Computed properties of Ba3Sr3Se2Te4 (C2)

This crystal was derived from Sr3SeTe2 (Immm) by replacing 50% of the Sr by Ba in an ordered pattern.

We optimised the atoms and lattice with plane-wave r2SCAN in our DFT code, keeping the symmetry. We then ran the hybrid HSE06 (our DFT code) on the result. For comparison we relaxed it with PBEsol (our DFT code).

Computing times, on virtual CPUs of a shared AMD EPYC server
Method | k-points | One run
r2SCAN (our DFT code) | 4×4×4 | 85 s on 2 CPUs
PBEsol (our DFT code) | 4×4×4 | 90 s on 1 CPU
r2SCAN+D3(BJ) (our DFT code) | 4×4×4 | 84 s on 1 CPU
HSE06 (our DFT code) | 2×2×2 | 69 s on 1 CPU
DD-PBE0 (VASP) | 2×2×2 | not given
One run is the wall time to compute the 12-atom cell from scratch, at fixed geometry with those k-points, plus any analysis of its bands, orbitals and charges, which differs between methods. One run of DD-PBE0 (VASP) leaves out the run for its permittivity.

Spin-orbit coupling is left out of the properties listed below, though the crystal holds Te.

{"space_group": "C2 (No. 5)", "abc_angstrom": [8.303, 14.337, 8.3], "angles": [90, 110.29, 90], "sites": [["Se", "4c", 0.2444, 0.4964, 0.2462], ["Sr", "2a", 0, 0.9994, 0], ["Sr", "2b", 0, 0.5011, 0.5], ["Ba", "2b", 0, 0.8418, 0.5], ["Sr", "2a", 0, 0.3438, 0], ["Ba", "2a", 0, 0.6573, 0], ["Ba", "2b", 0, 0.1563, 0.5], ["Te", "4c", 0.2449, 0.1651, 0.2457], ["Te", "4c", 0.2437, 0.3386, 0.7543]]}

Property | Method and value
Band gap (eV) | r2SCAN gives 2.16, HSE06 gives 2.51, PBEsol gives 1.59
Formation energy (eV/atom) | r2SCAN gives −2.153, PBEsol gives −1.843
Volume per atom (Å³) | r2SCAN gives 38.61, PBEsol gives 36.86
Mean static permittivity | r2SCAN gives 14.0, PBEsol gives 14.9
Bulk modulus (GPa) | PBEsol gives 36

In r2SCAN the gap is indirect; the valence edge is mainly Te p; the conduction edge is mainly Ba d and Sr d.

At 0 K, r2SCAN finds no imaginary vibration at the zone centre. Its r2SCAN energy of mixing from Sr3SeTe2 and Ba3SeTe2 in the Immm structure is +14 meV/atom.